Relaxed structures: In4NP2As

In In4NP2As at 6 GPa, every In atom was replaced by Al or Ga. Each began in the structure of In4NP2As, and the atoms and the lattice relaxed at 6 GPa within its symmetry.

In4NP2As (R3m), at 6 GPa, relaxed in TM (VASP):
{"group": "R3m", "cell": {"a": 3.919, "c": 39.298}, "sites": [["As", "3a", 0, 0, 0.6943], ["In", "3a", 0, 0, 0.2461], ["In", "3a", 0, 0, 0.4923], ["In", "3a", 0, 0, 0.7597], ["In", "3a", 0, 0, 0.9997], ["N", "3a", 0, 0, 0.4376], ["P", "3a", 0, 0, 0.1833], ["P", "3a", 0, 0, 0.937]]}

In4NP2As (R3m), at 6 GPa, relaxed in LDA (CP2K):
{"group": "R3m", "cell": {"a": 3.903, "c": 39.005}, "sites": [["As", "3a", 0, 0, 0.6938], ["In", "3a", 0, 0, 0.2462], ["In", "3a", 0, 0, 0.4927], ["In", "3a", 0, 0, 0.7594], ["In", "3a", 0, 0, 0.9996], ["N", "3a", 0, 0, 0.438], ["P", "3a", 0, 0, 0.1834], ["P", "3a", 0, 0, 0.9368]]}

Al4NP2As (R3m), at 6 GPa, relaxed in r2SCAN (our DFT code):
{"group": "R3m", "cell": {"a": 3.647, "c": 36.221}, "sites": [["Al", "3a", 0, 0, 0.2403], ["Al", "3a", 0, 0, 0.5091], ["Al", "3a", 0, 0, 0.7538], ["Al", "3a", 0, 0, 0.9994], ["As", "3a", 0, 0, 0.3058], ["N", "3a", 0, 0, 0.5607], ["P", "3a", 0, 0, 0.0632], ["P", "3a", 0, 0, 0.8177]]}

Al4NP2As (R3m), at 6 GPa, relaxed in PBEsol (our DFT code):
{"group": "R3m", "cell": {"a": 3.634, "c": 36.26}, "sites": [["Al", "3a", 0, 0, 0.2399], ["Al", "3a", 0, 0, 0.5094], ["Al", "3a", 0, 0, 0.754], ["Al", "3a", 0, 0, 0.9995], ["As", "3a", 0, 0, 0.3054], ["N", "3a", 0, 0, 0.561], ["P", "3a", 0, 0, 0.0632], ["P", "3a", 0, 0, 0.8177]]}

Al4NP2As (R3m), at 6 GPa, relaxed in HSE06 (our DFT code):
{"group": "R3m", "cell": {"a": 3.642, "c": 36.241}, "sites": [["Al", "3a", 0, 0, 0.0006], ["Al", "3a", 0, 0, 0.2461], ["Al", "3a", 0, 0, 0.4908], ["Al", "3a", 0, 0, 0.7599], ["As", "3a", 0, 0, 0.6943], ["N", "3a", 0, 0, 0.4393], ["P", "3a", 0, 0, 0.1822], ["P", "3a", 0, 0, 0.9368]]}

Ga4NP2As (R3m), at 6 GPa, relaxed in r2SCAN (our DFT code):
{"group": "R3m", "cell": {"a": 3.668, "c": 36.103}, "sites": [["As", "3a", 0, 0, 0.3071], ["Ga", "3a", 0, 0, 0], ["Ga", "3a", 0, 0, 0.2409], ["Ga", "3a", 0, 0, 0.5073], ["Ga", "3a", 0, 0, 0.7533], ["N", "3a", 0, 0, 0.5609], ["P", "3a", 0, 0, 0.0635], ["P", "3a", 0, 0, 0.817]]}

Ga4NP2As (R3m), at 6 GPa, relaxed in PBEsol (our DFT code):
{"group": "R3m", "cell": {"a": 3.653, "c": 36.126}, "sites": [["As", "3a", 0, 0, 0.3067], ["Ga", "3a", 0, 0, 0.0003], ["Ga", "3a", 0, 0, 0.2404], ["Ga", "3a", 0, 0, 0.5074], ["Ga", "3a", 0, 0, 0.7536], ["N", "3a", 0, 0, 0.561], ["P", "3a", 0, 0, 0.0636], ["P", "3a", 0, 0, 0.817]]}

Ga4NP2As (R3m), at 6 GPa, relaxed in HSE06 (our DFT code):
{"group": "R3m", "cell": {"a": 3.673, "c": 36.186}, "sites": [["As", "3a", 0, 0, 0.693], ["Ga", "3a", 0, 0, 0], ["Ga", "3a", 0, 0, 0.2467], ["Ga", "3a", 0, 0, 0.4926], ["Ga", "3a", 0, 0, 0.759], ["N", "3a", 0, 0, 0.4392], ["P", "3a", 0, 0, 0.183], ["P", "3a", 0, 0, 0.9365]]}

Ga4NP2As (R3m), at 6 GPa, relaxed in LDA (CP2K):
{"group": "R3m", "cell": {"a": 3.634, "c": 35.931}, "sites": [["As", "3a", 0, 0, 0.6932], ["Ga", "3a", 0, 0, 0.2465], ["Ga", "3a", 0, 0, 0.4928], ["Ga", "3a", 0, 0, 0.7594], ["Ga", "3a", 0, 0, 0.9997], ["N", "3a", 0, 0, 0.4391], ["P", "3a", 0, 0, 0.1831], ["P", "3a", 0, 0, 0.9364]]}
